Relaxed structures: LiNbO2S

Biaxial strain was applied to LiNbO2S in the (001) plane. Positive strain is tensile. Indices refer to the conventional cell of the ordered crystal (Cc). The atoms and the rest of the lattice relaxed, so that the only stress is the imposed one.

LiNbO2S (Cc), +0.75% biaxial strain in the (001) plane, relaxed in PBEsol (VASP):
{"group": "Cc", "cell": {"a": 9.596, "b": 5.692, "c": 6.117, "beta": 127.2}, "sites": [["Li", "4a", 0.0325, 0.1928, 0.2377], ["Nb", "4a", 0.2395, 0.3017, 0.0102], ["O", "4a", 0.179, 0.4427, 0.2283], ["O", "4a", 0.4782, 0.3499, 0.2423], ["S", "4a", 0.2926, 0.0863, 0.6969]]}

LiNbO2S (Cc), +1.5% biaxial strain in the (001) plane, relaxed in PBEsol (VASP):
{"group": "Cc", "cell": {"a": 9.667, "b": 5.734, "c": 6.096, "beta": 127.47}, "sites": [["Li", "4a", 0.4691, 0.307, 0.2674], ["Nb", "4a", 0.2598, 0.1992, 0.4889], ["O", "4a", 0.0219, 0.1519, 0.2544], ["O", "4a", 0.3191, 0.0566, 0.2704], ["S", "4a", 0.2083, 0.414, 0.8036]]}

LiNbO2S (Cc), +2.25% biaxial strain in the (001) plane, relaxed in PBEsol (VASP):
{"group": "Cc", "cell": {"a": 9.737, "b": 5.777, "c": 6.076, "beta": 127.8}, "sites": [["Li", "4a", 0.4707, 0.3067, 0.2729], ["Nb", "4a", 0.2591, 0.1998, 0.4884], ["O", "4a", 0.0218, 0.1541, 0.2503], ["O", "4a", 0.3173, 0.0556, 0.2691], ["S", "4a", 0.2092, 0.4144, 0.8038]]}

LiNbO2S (Cc), +2.25% biaxial strain in the (001) plane, other dimensions held, relaxed in PBEsol (VASP):
{"group": "Cc", "cell": {"a": 9.742, "b": 5.777, "c": 6.186, "beta": 127.5}, "sites": [["Li", "4a", 0.0325, 0.1946, 0.2376], ["Nb", "4a", 0.2411, 0.3012, 0.0143], ["O", "4a", 0.183, 0.445, 0.2289], ["O", "4a", 0.4764, 0.347, 0.2402], ["S", "4a", 0.2888, 0.0827, 0.6944]]}
